Computed properties of SrMgAgN (F-43m)

SrMgAgN was built from BaMgAgN (F-43m; itself made from Ba2AgSb by substitution) by replacing Ba by Sr.

PBEsol: plane-wave DFT (VASP), gave the structure
HSE06: hybrid DFT (VASP), at the PBEsol geometry
PET-OMat-S: machine-learned potential, relaxed for itself
PBE: plane-wave DFT (GPAW), relaxed for itself

Computing times, on virtual CPUs of a shared server
Method | k-points | One run
PBEsol (VASP) | 7×7×7 | not given
PBE (GPAW) | 7×7×7 | 62 s on 2 CPUs
HSE06 (VASP) | 4×4×4 | not given
PET-OMat-S | n/a | under 1 s on 1 CPU
One run is the wall time to compute the 4-atom cell from scratch, at fixed geometry with those k-points, plus any analysis of its bands, orbitals and charges, which differs between methods.

A machine-learned potential finds that this structure, once disturbed, distorts and gains at least 582 meV per atom. A review of the runs doubts the band gap from HSE06 (VASP), as the k-points may have missed a band edge, or a crossing of bands.

The crystal is cubic (F-43m). Its primitive cell in extended XYZ format, in Å:
4
Lattice="0 3.3355 3.3355 3.3355 0 3.3355 3.3355 3.3355 0" pbc="T T T"
N 0 0 0
Mg 5.003 5.003 5.003
Ag 3.335 3.335 3.335
Sr 1.668 1.668 1.668

At 0 K, PBEsol finds it unstable, with imaginary vibration at the zone centre (down to 193i cm⁻¹). In PBEsol it is unstable against its elements.

Property | PBEsol | HSE06 | PET-OMat-S | PBE
Band gap (eV) | 0.10 | 0.22 | n/a | 0.10
Formation energy (eV/atom) | 0.286 | n/a | 0.311 | n/a
Volume per atom (Å³) | 18.55 | n/a | 19.76 | 19.66
Highest TO phonon at Γ (cm⁻¹) | 186 | n/a | 183 | n/a

The PBEsol gap is so narrow that the bands may be crossed or inverted.